Relaxed structures: Nb2WReSe8

In Nb2WReSe8, one Re atom in 4 was replaced by In, Ta or Bi. All runs used one cell of 48 atoms, in which the atoms and the lattice relaxed.

Nb2WReSe8 (Pmm2), spin-polarized, relaxed in r2SCAN+D3(BJ):
{"group": "Pmm2", "cell": {"a": 3.403, "b": 12.751, "c": 5.838}, "sites": [["Nb", "1b", 0, 0.5, 0.6662], ["Nb", "1d", 0.5, 0.5, 0.1662], ["Re", "1a", 0, 0, 0.3395], ["Se", "2g", 0, 0.1287, 0.6664], ["Se", "2g", 0, 0.3675, 0.3321], ["Se", "2h", 0.5, 0.1241, 0.1698], ["Se", "2h", 0.5, 0.3675, 0.8323], ["W", "1c", 0.5, 0, 0.827]]}

Nb2WReSe8 (Pmm2), spin-polarized, relaxed in HSE06+D3(BJ) (doubtful):
{"group": "Pmm2", "cell": {"a": 3.328, "b": 12.229, "c": 5.7}, "sites": [["Nb", "1b", 0, 0.5, 0.6701], ["Nb", "1d", 0.5, 0.5, 0.1616], ["Re", "1a", 0, 0, 0.3359], ["Se", "2g", 0, 0.1345, 0.6659], ["Se", "2g", 0, 0.3631, 0.3315], ["Se", "2h", 0.5, 0.1316, 0.1714], ["Se", "2h", 0.5, 0.3608, 0.8317], ["W", "1c", 0.5, 0, 0.8314]]}

In substituting for Re in Nb2WReSe8 (Pmm2), 1 in 4, spin-polarized, relaxed in r2SCAN+D3(BJ):
{"group": "Amm2", "cell": {"a": 12.88, "b": 13.716, "c": 11.791}, "sites": [["In", "2a", 0, 0, 0.8359], ["Nb", "2b", 0.5, 0, 0.1662], ["Nb", "2b", 0.5, 0, 0.6662], ["Nb", "4e", 0.5, 0.1249, 0.9162], ["Nb", "4e", 0.5, 0.125, 0.4162], ["Nb", "4e", 0.5, 0.2498, 0.166], ["Re", "2a", 0, 0, 0.3305], ["Re", "4d", 0, 0.2425, 0.335], ["Se", "4c", 0.1236, 0, 0.1642], ["Se", "4c", 0.1268, 0, 0.6506], ["Se", "4c", 0.369, 0, 0.8332], ["Se", "4c", 0.3694, 0, 0.333], ["Se", "8f", 0.1253, 0.1389, 0.9281], ["Se", "8f", 0.1265, 0.2424, 0.6725], ["Se", "8f", 0.1274, 0.1221, 0.4093], ["Se", "8f", 0.3693, 0.1249, 0.0833], ["Se", "8f", 0.3694, 0.1251, 0.5831], ["Se", "8f", 0.3696, 0.25, 0.3332], ["W", "4d", 0, 0.1267, 0.5715], ["W", "4d", 0, 0.1347, 0.0958]]}

In substituting for Re in Nb2WReSe8 (Pmm2), 1 in 4, spin-polarized, relaxed in rVV10:
{"group": "Amm2", "cell": {"a": 12.941, "b": 13.91, "c": 11.978}, "sites": [["In", "2a", 0, 0, 0.8364], ["Nb", "2b", 0.5, 0, 0.1632], ["Nb", "2b", 0.5, 0, 0.6665], ["Nb", "4e", 0.5, 0.1238, 0.9174], ["Nb", "4e", 0.5, 0.126, 0.4176], ["Nb", "4e", 0.5, 0.2497, 0.6647], ["Re", "2a", 0, 0, 0.3308], ["Re", "4d", 0, 0.2407, 0.3356], ["Se", "4c", 0.1255, 0, 0.1638], ["Se", "4c", 0.1286, 0, 0.6498], ["Se", "4c", 0.3674, 0, 0.833], ["Se", "4c", 0.3697, 0, 0.3323], ["Se", "8f", 0.1273, 0.1405, 0.929], ["Se", "8f", 0.1285, 0.2418, 0.6729], ["Se", "8f", 0.1307, 0.1213, 0.4092], ["Se", "8f", 0.3674, 0.1253, 0.0834], ["Se", "8f", 0.3676, 0.1247, 0.5831], ["Se", "8f", 0.369, 0.2497, 0.8328], ["W", "4d", 0, 0.1265, 0.5702], ["W", "4d", 0, 0.1356, 0.0963]]}

Ta substituting for Re in Nb2WReSe8 (Pmm2), 1 in 4, spin-polarized, relaxed in r2SCAN+D3(BJ):
{"group": "Amm2", "cell": {"a": 12.857, "b": 13.554, "c": 11.682}, "sites": [["Nb", "2b", 0.5, 0, 0.1669], ["Nb", "2b", 0.5, 0, 0.6666], ["Nb", "4e", 0.5, 0.1249, 0.9167], ["Nb", "4e", 0.5, 0.1249, 0.4167], ["Nb", "4e", 0.5, 0.25, 0.1667], ["Re", "2a", 0, 0, 0.3325], ["Re", "4d", 0, 0.2474, 0.8335], ["Se", "4c", 0.1269, 0, 0.168], ["Se", "4c", 0.1286, 0, 0.6627], ["Se", "4c", 0.3682, 0, 0.3337], ["Se", "4c", 0.3683, 0, 0.8334], ["Se", "8f", 0.1246, 0.126, 0.4133], ["Se", "8f", 0.1264, 0.2487, 0.6682], ["Se", "8f", 0.1282, 0.1268, 0.919], ["Se", "8f", 0.3683, 0.1251, 0.5834], ["Se", "8f", 0.3683, 0.1249, 0.0836], ["Se", "8f", 0.3684, 0.25, 0.8335], ["Ta", "2a", 0, 0, 0.834], ["W", "4d", 0, 0.125, 0.5815], ["W", "4d", 0, 0.1256, 0.0854]]}

Ta substituting for Re in Nb2WReSe8 (Pmm2), 1 in 4, spin-polarized, relaxed in rVV10:
{"group": "Amm2", "cell": {"a": 12.918, "b": 13.717, "c": 11.864}, "sites": [["Nb", "2b", 0.5, 0, 0.1665], ["Nb", "2b", 0.5, 0, 0.6662], ["Nb", "4e", 0.5, 0.1251, 0.4166], ["Nb", "4e", 0.5, 0.1251, 0.9168], ["Nb", "4e", 0.5, 0.2498, 0.1661], ["Re", "2a", 0, 0, 0.3323], ["Re", "4d", 0, 0.2493, 0.8333], ["Se", "4c", 0.1294, 0, 0.168], ["Se", "4c", 0.1306, 0, 0.6634], ["Se", "4c", 0.367, 0, 0.3333], ["Se", "4c", 0.3672, 0, 0.8332], ["Se", "8f", 0.1277, 0.1253, 0.4142], ["Se", "8f", 0.129, 0.2488, 0.6683], ["Se", "8f", 0.1301, 0.1274, 0.9189], ["Se", "8f", 0.3667, 0.1248, 0.0833], ["Se", "8f", 0.3669, 0.1252, 0.5832], ["Se", "8f", 0.3671, 0.25, 0.8332], ["Ta", "2a", 0, 0, 0.8344], ["W", "4d", 0, 0.1252, 0.5816], ["W", "4d", 0, 0.1256, 0.0858]]}

Ta substituting for Re in Nb2WReSe8 (Pmm2), 1 in 4, spin-polarized, relaxed in HSE06+D3(BJ):
{"group": "Amm2", "cell": {"a": 12.323, "b": 13.216, "c": 11.439}, "sites": [["Nb", "2b", 0.5, 0, 0.1671], ["Nb", "2b", 0.5, 0, 0.6668], ["Nb", "4e", 0.5, 0.1281, 0.9184], ["Nb", "4e", 0.5, 0.1282, 0.4185], ["Nb", "4e", 0.5, 0.2498, 0.162], ["Re", "2a", 0, 0, 0.3332], ["Re", "4d", 0, 0.2489, 0.3332], ["Se", "4c", 0.1336, 0, 0.1687], ["Se", "4c", 0.1345, 0, 0.6632], ["Se", "4c", 0.3643, 0, 0.3348], ["Se", "4c", 0.3643, 0, 0.8346], ["Se", "8f", 0.1328, 0.125, 0.4141], ["Se", "8f", 0.1333, 0.249, 0.6684], ["Se", "8f", 0.1343, 0.1283, 0.9186], ["Se", "8f", 0.362, 0.1246, 0.0834], ["Se", "8f", 0.362, 0.1249, 0.5833], ["Se", "8f", 0.3621, 0.25, 0.3316], ["Ta", "2a", 0, 0, 0.835], ["W", "4d", 0, 0.1256, 0.086], ["W", "4d", 0, 0.126, 0.5806]]}

Bi substituting for Re in Nb2WReSe8 (Pmm2), 1 in 4, spin-polarized, relaxed in r2SCAN+D3(BJ):
{"group": "Amm2", "cell": {"a": 12.804, "b": 13.744, "c": 11.852}, "sites": [["Bi", "2a", 0, 0, 0.8329], ["Nb", "2b", 0.5, 0, 0.1666], ["Nb", "2b", 0.5, 0, 0.6666], ["Nb", "4e", 0.5, 0.1247, 0.9166], ["Nb", "4e", 0.5, 0.1251, 0.4163], ["Nb", "4e", 0.5, 0.2499, 0.1664], ["Re", "2a", 0, 0, 0.3267], ["Re", "4d", 0, 0.2456, 0.3364], ["Se", "4c", 0.1248, 0, 0.1635], ["Se", "4c", 0.1319, 0, 0.6408], ["Se", "4c", 0.3684, 0, 0.8333], ["Se", "4c", 0.3691, 0, 0.3333], ["Se", "8f", 0.1263, 0.2404, 0.6739], ["Se", "8f", 0.1267, 0.1223, 0.4068], ["Se", "8f", 0.1296, 0.1429, 0.9343], ["Se", "8f", 0.3691, 0.1249, 0.0836], ["Se", "8f", 0.3693, 0.1252, 0.5831], ["Se", "8f", 0.3694, 0.25, 0.8334], ["W", "4d", 0, 0.1249, 0.5707], ["W", "4d", 0, 0.1352, 0.0963]]}

Bi substituting for Re in Nb2WReSe8 (Pmm2), 1 in 4, spin-polarized, relaxed in rVV10:
{"group": "Amm2", "cell": {"a": 12.868, "b": 13.932, "c": 12.038}, "sites": [["Bi", "2a", 0, 0, 0.8322], ["Nb", "2b", 0.5, 0, 0.1655], ["Nb", "2b", 0.5, 0, 0.6675], ["Nb", "4e", 0.5, 0.1241, 0.9165], ["Nb", "4e", 0.5, 0.1253, 0.4169], ["Nb", "4e", 0.5, 0.2496, 0.6666], ["Re", "2a", 0, 0, 0.3269], ["Re", "4d", 0, 0.245, 0.3368], ["Se", "4c", 0.1269, 0, 0.1633], ["Se", "4c", 0.134, 0, 0.6402], ["Se", "4c", 0.3667, 0, 0.8334], ["Se", "4c", 0.3683, 0, 0.333], ["Se", "8f", 0.1283, 0.2402, 0.674], ["Se", "8f", 0.1296, 0.1219, 0.4067], ["Se", "8f", 0.1319, 0.1435, 0.9347], ["Se", "8f", 0.3678, 0.1251, 0.5831], ["Se", "8f", 0.3679, 0.1252, 0.0838], ["Se", "8f", 0.3682, 0.25, 0.8334], ["W", "4d", 0, 0.1247, 0.5699], ["W", "4d", 0, 0.1354, 0.0959]]}
